Triclinic Li3Mn2Ni2O8 from first principles

The starting structure is that of Li3Co2Ni2O8 (P-1), with Co replaced by Mn.

Method
VASP relaxed the atoms and the lattice in PBE+U, with PBE PAW potentials (Li_sv, O, Mn_pv, Ni_pv), a 520 eV cutoff, Gaussian smearing of 0.05 eV, U = 3.9 eV on Mn d, U = 6.2 eV on Ni d and 5×5×5 k-points along the computed cell's own vectors. r2SCAN was run once at that geometry, with no U, from the same starting spins. The spins are collinear and spin–orbit coupling is left out, so no moment has an orbital part. An atom's moment is the part within a sphere round it, so the atoms' moments needn't add up to the cell's. In a test, such moments on V to Ni lay typically 0.2 to 0.4 μB from measured ordered moments. In a test, a search of spin orders like the one below ended with antiparallel spins for three in four known antiferromagnets, and with parallel ones for seven in eight ferromagnets.

Computing times, on virtual CPUs of a shared Intel Xeon server
Method | k-points | Work | Runs | Total CPU time
PBE+U (VASP) | 5×5×5 | 1 cell of 15 atoms, relaxed | 10 | 5.2 h
r2SCAN (VASP) | 5×5×5 | 1 cell of 15 atoms, fixed geometry | 1 | 68 min
A total includes any relaxation, mostly from another method's geometry, and further runs for band edges, spin states, other properties or references, whose cells and meshes can differ.

In a metal, r2SCAN tends to overstate moments. The PBE+U formation energy is against the pure elements, each relaxed by the same method but with no U on Mn or Ni. It includes the fitted corrections of Wang et al. (2021) that the Materials Project uses: −0.687 eV for each O, −1.668 eV for each Mn and −2.541 eV for each Ni. In a test on known compounds, such values lay typically 0.05 eV per atom from measured enthalpies, and over 0.18 in one case of ten. It doesn't show whether the crystal is stable against other compounds.

Structure
The crystal is triclinic, P-1 (No. 2), with a = 5.739 Å, b = 5.855 Å, c = 5.861 Å, α = 119.4°, β = 119.3°, γ = 90.0°. These and the sites are of the conventional cell, and the computed one has 15 atoms.

Element | Site | Position | Spin moment in PBE+U (μB) | Spin moment in r2SCAN (μB)
Li | 1h | 1/2, 1/2, 1/2 | 0.00 | 0.00
Li | 1c | 0, 1/2, 0 | 0.00 | 0.00
Li | 1f | 1/2, 0, 1/2 | 0.01 | 0.00
O | 2i | 0.2109, 0.2110, 0.4527 | −0.09 | 0.02
O | 2i | 0.2537, 0.2280, 0.0131 | −0.02 | 0.08
O | 2i | 0.7429, 0.2175, 0.4614 | −0.07 | 0.03
O | 2i | 0.7554, 0.2240, 0.0043 | −0.02 | 0.06
Mn | 1a | 0, 0, 0 | 3.09 | 2.88
Mn | 1d | 1/2, 0, 0 | 3.15 | 2.91
Ni | 1g | 0, 1/2, 1/2 | 1.77 | 1.66
Ni | 1b | 0, 0, 1/2 | 1.33 | 0.99

Results
Net spin moment of the 15-atom cell: PBE+U gives 9.00 μB, r2SCAN gives 9.00 μB
Formation energy: PBE+U gives −1.816 eV/atom
Volume: PBE+U gives 9.46 Å³ per atom

In PBE+U the state given has parallel spins, and no gap or one of under 0.1 eV. Its spins started with sizes of 5 μB on Mn and 1 μB on Ni. The crystal was first relaxed from a start with parallel spins, and two other patterns of signs were then tried at that geometry. The first state is the one given. The nearest other had antiparallel spins that don't cancel, with a net moment of 3.00 μB for this cell, and lay 9 meV per atom of Mn or Ni above it. So small a difference leaves the true order open. The relaxation kept the symmetry of the atoms and their starting spins. Any distortions of under 0.02 Å were then averaged out.